Relaxed structures: NiHfO3

One point defect at a time was put into NiHfO3: Ni vacancy; Hf vacancy. The perfect cell has 40 atoms. Its lattice was held, and the atoms relaxed.

NiHfO3 (R-3), spin-polarized, relaxed in PBE:
{"group": "R-3", "cell": {"a": 5.341, "c": 13.987}, "sites": [["Hf", "6c", 0, 0, 0.1431], ["Ni", "6c", 0, 0, 0.3494], ["O", "18f", 0.0035, 0.7008, 0.7505]]}

A neutral Ni vacancy in NiHfO3 (R-3), 40-atom cell, spin-polarized, relaxed in PBE:
{"group": "R3", "cell": {"a": 10.683, "c": 13.987}, "sites": [["Hf", "3a", 0, 0, 0.1593], ["Hf", "3a", 0, 0, 0.8619], ["Hf", "9b", 0.0028, 0.5066, 0.1415], ["Hf", "9b", 0.1637, 0.3341, 0.191], ["Ni", "3a", 0, 0, 0.653], ["Ni", "9b", 0.0025, 0.5009, 0.6537], ["Ni", "9b", 0.1674, 0.8321, 0.6835], ["O", "9b", 0.0017, 0.8517, 0.754], ["O", "9b", 0.0042, 0.6523, 0.2515], ["O", "9b", 0.0167, 0.34, 0.0814], ["O", "9b", 0.0181, 0.1821, 0.5814], ["O", "9b", 0.0213, 0.8415, 0.0803], ["O", "9b", 0.1501, 0.6899, 0.0809], ["O", "9b", 0.1637, 0.4833, 0.5854], ["O", "9b", 0.1694, 0.0134, 0.241]]}

A neutral Hf vacancy in NiHfO3 (R-3), 40-atom cell, spin-polarized, relaxed in PBE:
{"group": "R3", "cell": {"a": 10.683, "c": 13.987}, "sites": [["Hf", "3a", 0, 0, 0.1379], ["Hf", "9b", 0.1706, 0.3412, 0.1874], ["Hf", "9b", 0.1781, 0.8111, 0.4758], ["Ni", "3a", 0, 0, 0.3487], ["Ni", "3a", 0, 0, 0.6616], ["Ni", "9b", 0.0047, 0.4959, 0.3433], ["Ni", "9b", 0.1667, 0.3345, 0.983], ["O", "9b", 0.006, 0.1531, 0.2457], ["O", "9b", 0.0088, 0.1717, 0.5923], ["O", "9b", 0.0116, 0.8285, 0.0813], ["O", "9b", 0.019, 0.3423, 0.0864], ["O", "9b", 0.0209, 0.6838, 0.5816], ["O", "9b", 0.0242, 0.8607, 0.7417], ["O", "9b", 0.1466, 0.4579, 0.5932], ["O", "9b", 0.1538, 0.6708, 0.0864]]}
